Relaxed structures: SnTe

Biaxial strain was applied to SnTe in the (110) plane. Positive strain is tensile. The atoms and the rest of the lattice relaxed, so that the only stress is the imposed one.

SnTe (Fm-3m), -2% biaxial strain in the (110) plane, relaxed in PBEsol (GPAW):
{"group": "Immm", "cell": {"a": 4.349, "b": 4.498, "c": 6.15}, "sites": [["Sn", "2a", 0, 0, 0], ["Te", "2c", 0, 0, 0.5]]}

SnTe (Fm-3m), -1% biaxial strain in the (110) plane, relaxed in PBEsol (GPAW):
{"group": "Immm", "cell": {"a": 4.393, "b": 4.468, "c": 6.213}, "sites": [["Sn", "2a", 0, 0, 0], ["Te", "2c", 0, 0, 0.5]]}

SnTe (Fm-3m), +1% biaxial strain in the (110) plane, relaxed in PBEsol (GPAW):
{"group": "Immm", "cell": {"a": 4.407, "b": 4.482, "c": 6.338}, "sites": [["Sn", "2a", 0, 0, 0], ["Te", "2c", 0, 0, 0.5]]}

SnTe (Fm-3m), +2% biaxial strain in the (110) plane, relaxed in PBEsol (GPAW):
{"group": "Immm", "cell": {"a": 4.378, "b": 4.526, "c": 6.401}, "sites": [["Sn", "2a", 0, 0, 0], ["Te", "2c", 0, 0, 0.5]]}

SnTe (Fm-3m), +2% biaxial strain in the (110) plane, other dimensions held, relaxed in PBEsol (GPAW):
{"group": "Immm", "cell": {"a": 4.437, "b": 4.526, "c": 6.401}, "sites": [["Sn", "2a", 0, 0, 0], ["Te", "2c", 0, 0, 0.5]]}
